Relaxed structures: Pd2Ni

Films of Pd2Ni with (001) faces were cut to different thicknesses. Each has the bulk's composition, and bare surfaces. The in-plane lattice was held at the bulk's, and all atoms relaxed.

The (001) surface of Pd2Ni (I4/mmm), 5.4 Å film, spin-polarized, relaxed in PBEsol:
3
Lattice="2.7069 0 0 0 2.7069 0 0 0 16.4308" pbc="T T F"
Pd 0 0 6.533
Ni 1.353 1.353 8.215
Pd 0 0 9.898

The (001) surface of Pd2Ni (I4/mmm), 10.9 Å film, spin-polarized, relaxed in PBEsol:
6
Lattice="2.7069 0 0 0 2.7069 0 0 0 21.8719" pbc="T T F"
Pd 0 0 6.53
Ni 1.353 1.353 8.209
Pd 0 0 9.928
Pd 1.353 1.353 11.944
Ni 0 0 13.663
Pd 1.353 1.353 15.341

The (001) surface of Pd2Ni (I4/mmm), 16.3 Å film, spin-polarized, relaxed in PBEsol:
9
Lattice="2.7069 0 0 0 2.7069 0 0 0 27.313" pbc="T T F"
Pd 0 0 6.528
Ni 1.353 1.353 8.208
Pd 0 0 9.927
Pd 1.353 1.353 11.939
Ni 0 0 13.656
Pd 1.353 1.353 15.374
Pd 0 0 17.386
Ni 1.353 1.353 19.105
Pd 0 0 20.785

The (001) surface of Pd2Ni (I4/mmm), 21.8 Å film, spin-polarized, relaxed in PBEsol:
12
Lattice="2.7069 0 0 0 2.7069 0 0 0 32.754" pbc="T T F"
Pd 0 0 6.529
Ni 1.353 1.353 8.209
Pd 0 0 9.927
Pd 1.353 1.353 11.94
Ni 0 0 13.657
Pd 1.353 1.353 15.372
Pd 0 0 17.382
Ni 1.353 1.353 19.097
Pd 0 0 20.814
Pd 1.353 1.353 22.827
Ni 0 0 24.545
Pd 1.353 1.353 26.225
